FeZn2Al3Ga3 (P-62m)

FeZn2Al3Ga3 was built from FeZn2Al6 (P-62m) by replacing 50% of the Al by Ga in an ordered pattern.

How was it computed?
VASP relaxed the cell in r2SCAN, with PBE PAW potentials (Al, Fe, Zn, Ga_d), a 450 eV cutoff, Gaussian smearing of 0.1 eV. A copy was also relaxed with PBEsol (VASP) and the machine-learned potential PET-OMat-S.

Computing times, on virtual CPUs of a shared Intel Xeon server
Method | k-points | One run
r2SCAN (VASP) | 5×5×10 | not given
r2SCAN (GPAW) | 5×5×10 | 4.6 min on 4 CPUs
PBEsol (VASP) | 5×5×10 | not given
MS-B86bl (VASP) | 5×5×10 | not given
PET-OMat-S | n/a | under 1 s on 1 CPU
PBEsol+DMFT (w2dynamics) | 12×6×6 | not given
One run is the wall time to compute the 9-atom cell from scratch, at fixed geometry with those k-points, plus any analysis of its bands, orbitals and charges, which differs between methods. DMFT's k-points and times are for primitive cells, which can have fewer atoms, and one run covers its bands and all the iterations of its loop.

The properties listed below are for a state with no moment on Fe. The density of states is a broadened average over interpolated bands, and can be 20% or more from the value at the Fermi level itself.

Where are the atoms?
The crystal is hexagonal (P-62m). Its primitive cell in POSCAR format:
FeZn2Al3Ga3
1.0
-3.5416 6.1343 0
-3.5416 -6.1343 0
0 0 3.0957
Ga Al Fe Zn
3 3 1 2
Direct
0.3644 0 0
0.6356 0.6356 0
0 0.3644 0
0.7358 0 0.5
0.2642 0.2642 0.5
0 0.7358 0.5
0 0 0
0.3333 0.6667 0.5
0.6667 0.3333 0.5

What does the calculation predict?
Method | Formation energy (eV/atom) | Volume per atom (Å³) | Bulk modulus (GPa) | Density of states within 0.4 eV of E_F (states/eV per atom)
r2SCAN | 0.042 | 14.95 | n/a | 0.43
PBEsol | −0.063 | 14.94 | n/a | 0.47
PET-OMat-S | −0.065 | 15.63 | 75 | n/a

It has no band gap in r2SCAN. LDA in the program GPAW has no result, as it didn't converge within the allowed steps. Dynamical mean-field theory (PBEsol+DMFT in w2dynamics; U = 6.6 eV and J = 0.82 eV on Fe d) describes the paramagnet at 600 K. Such results depend on U and J. The paramagnet is a Fermi liquid. It has a mass enhancement of 1.1 and no large unscreened d moment.

What is known of its stability?
At 0 K, PET-OMat-S finds no imaginary vibration in a supercell of 36 atoms. In r2SCAN it is unstable against its elements.